Nb3GeO8 (P4/mmm)

Nb3GeO8 was derived from Hf3ZrO8 (P4/mmm; itself made from HfO2 by substitution) by replacing Zr by Ge, then replacing Hf by Nb.

Method
VASP relaxed the cell in PBE, with PBE PAW potentials (O, Ge_d, Nb_sv), a 520 eV cutoff, Gaussian smearing of 0.1 eV. A copy was also relaxed with the machine-learned potential MACE-MPA-0 and r2SCAN (our DFT code).

Computing times, on virtual CPUs of a shared Intel Xeon (Granite Rapids) server
Method | k-points | One run
PBE (VASP) | 9×9×3 | not given
r2SCAN (our DFT code) | 9×9×3 | 24 s on 1 CPU
MACE-MPA-0 | n/a | under 1 s on 1 CPU
One run is the wall time to compute the 12-atom cell from scratch, at fixed geometry with those k-points, plus any analysis of its bands, orbitals and charges, which differs between methods.

A machine-learned potential finds that this structure, once disturbed, distorts and gains at least 136 meV per atom.

Structure
The crystal is tetragonal (P4/mmm). Its primitive cell in POSCAR format:
Nb3GeO8
1.0
3.5327 0 0
0 3.5327 0
0 0 10.2658
O Ge Nb
8 1 3
Direct
0.5 0 0.3568
0.5 0 0.1187
0 0.5 0.6432
0 0.5 0.3568
0.5 0 0.8813
0.5 0 0.6432
0 0.5 0.1187
0 0.5 0.8813
0 0 0.5
0 0 0
0.5 0.5 0.2572
0.5 0.5 0.7428

Stability
At 0 K, PBE in our DFT code finds it unstable, with imaginary vibration at the zone centre (down to 172i cm⁻¹).

Properties
Formation energy (eV/atom): PBE gives −2.155, MACE-MPA-0 gives −2.239, r2SCAN gives −2.313
Volume per atom (Å³): PBE gives 10.68, MACE-MPA-0 gives 11.16, r2SCAN gives 10.42
Bulk modulus (GPa): r2SCAN gives 180
Shear modulus (GPa): r2SCAN gives 75
Highest phonon at Γ (cm⁻¹): MACE-MPA-0 gives 585

It has no band gap in PBE, and the states at the Fermi level are mainly Nb d.